Relaxed structures: MgZnSn2O6

One point defect at a time was put into MgZnSn2O6: Sn-on-Mg antisite; Sn-on-Zn antisite; Sn vacancy (site 1 of 2). The perfect cell has 40 atoms. Its lattice was held, and the atoms relaxed.

A neutral Sn-on-Mg antisite in MgZnSn2O6 (R3), 40-atom cell, relaxed in PBEsol (Quantum ESPRESSO):
{"group": "R3", "cell": {"a": 10.583, "c": 14.093}, "sites": [["Mg", "9b", 0.1673, 0.335, 0.975], ["O", "9b", 0.0021, 0.1524, 0.7527], ["O", "9b", 0.0025, 0.35, 0.2477], ["O", "9b", 0.0145, 0.8122, 0.5841], ["O", "9b", 0.0205, 0.1808, 0.081], ["O", "9b", 0.0215, 0.683, 0.0819], ["O", "9b", 0.15, 0.1486, 0.2463], ["O", "9b", 0.1635, 0.4825, 0.0851], ["O", "9b", 0.1678, 0.6814, 0.5816], ["Sn", "3a", 0, 0, 0.1484], ["Sn", "3a", 0, 0, 0.6342], ["Sn", "3a", 0, 0, 0.8574], ["Sn", "9b", 0.0049, 0.5013, 0.8511], ["Sn", "9b", 0.1673, 0.8317, 0.4815], ["Zn", "3a", 0, 0, 0.3627], ["Zn", "9b", 0.1679, 0.8267, 0.6977]]}

A neutral Sn-on-Zn antisite in MgZnSn2O6 (R3), 40-atom cell, relaxed in PBEsol (Quantum ESPRESSO) (doubtful: the result may have an error that comes from the set-up or the analysis):
{"group": "R3", "cell": {"a": 10.583, "c": 14.093}, "sites": [["Mg", "3a", 0, 0, 0.6429], ["Mg", "9b", 0.0074, 0.5025, 0.6427], ["O", "9b", 0.0007, 0.3513, 0.2494], ["O", "9b", 0.013, 0.8332, 0.5775], ["O", "9b", 0.0174, 0.1785, 0.0827], ["O", "9b", 0.0201, 0.6816, 0.0823], ["O", "9b", 0.1394, 0.4583, 0.0812], ["O", "9b", 0.1491, 0.0031, 0.75], ["O", "9b", 0.1547, 0.1514, 0.2453], ["O", "9b", 0.1693, 0.6825, 0.5816], ["Sn", "3a", 0, 0, 0.1457], ["Sn", "3a", 0, 0, 0.3703], ["Sn", "3a", 0, 0, 0.8522], ["Sn", "9b", 0.0023, 0.499, 0.8533], ["Sn", "9b", 0.1673, 0.8297, 0.4841], ["Zn", "9b", 0.0011, 0.4994, 0.3664]]}

A neutral Sn vacancy (site 1 of 2) in MgZnSn2O6 (R3), 40-atom cell, spin-polarized, relaxed in PBEsol (Quantum ESPRESSO):
{"group": "R3", "cell": {"a": 10.583, "c": 14.093}, "sites": [["Mg", "3a", 0, 0, 0.6606], ["Mg", "9b", 0.1682, 0.3373, 0.976], ["O", "9b", 0.0001, 0.3436, 0.245], ["O", "9b", 0.0027, 0.8506, 0.2468], ["O", "9b", 0.0085, 0.1633, 0.7425], ["O", "9b", 0.0177, 0.6758, 0.0844], ["O", "9b", 0.0196, 0.8362, 0.5803], ["O", "9b", 0.0233, 0.1834, 0.082], ["O", "9b", 0.1522, 0.6925, 0.5907], ["O", "9b", 0.1619, 0.4814, 0.0846], ["Sn", "3a", 0, 0, 0.1483], ["Sn", "9b", 0.1644, 0.8283, 0.1855], ["Sn", "9b", 0.1675, 0.3478, 0.4803], ["Zn", "3a", 0, 0, 0.3672], ["Zn", "9b", 0.1679, 0.8299, 0.6924]]}
